Crystal record: Mn2GaAlPb2 (P4mm)

Mn2GaAlPb2 was derived from Mn2GaAlSn2 (P4mm; itself made from MnAlGe by substitution) by replacing Sn by Pb.

We optimised the atoms and lattice with plane-wave r2SCAN in VASP, keeping the symmetry. For comparison we relaxed it with PBEsol (VASP) and the machine-learned potential MACE-MPA-0.

Computing times, on virtual CPUs of a shared Intel Xeon server
Method | k-points | One run
r2SCAN (VASP) | 10×10×7 | 3.1 min on 6 CPUs
PBEsol (VASP) | 10×10×7 | 3 min on 2 CPUs
SCAN (VASP) | 10×10×7 | 20 min on 2 CPUs
MACE-MPA-0 | n/a | under 1 s on 1 CPU
One run is the wall time to compute the 6-atom cell from scratch, at fixed geometry with those k-points, plus any analysis of its bands, orbitals and charges, which differs between methods.

r2SCAN tends to overstate a metal's moments. The formation energy's elemental references include antiferromagnetic fcc Mn. Bulk Mn2GaAlPb2 was computed with parallel spins. At its relaxed geometry under PBEsol, the lower of two antiparallel starts ends within 15 meV per magnetic atom, so the true order is left open. That test may not hold for r2SCAN, which finds much larger moments.

Property | Method and value
Formation energy (eV/atom) | r2SCAN gives 0.023, PBEsol gives 0.135, MACE-MPA-0 gives 0.100
Spin moment per atom (μB) | r2SCAN gives 1.19, PBEsol gives 0.77
Volume per atom (Å³) | r2SCAN gives 20.61, PBEsol gives 18.33, MACE-MPA-0 gives 20.02
Bulk modulus (GPa) | MACE-MPA-0 gives 36

It has no band gap in r2SCAN, and the states at the Fermi level are mainly Mn d.

At 0 K, MACE-MPA-0 finds no imaginary vibration in a supercell of 48 atoms. In r2SCAN it is unstable against its elements.

The crystal is tetragonal (P4mm). Its primitive cell in extended XYZ format, in Å:
6
Lattice="4.3782 0 0 0 -4.3782 0 0 0 -6.4512" pbc="T T T"
Al 2.189 -2.189 -4.909
Mn 2.189 0 -0.008
Mn 0 -2.189 -0.008
Ga 0 0 -1.521
Pb 2.189 -2.189 -2.034
Pb 0 0 -4.423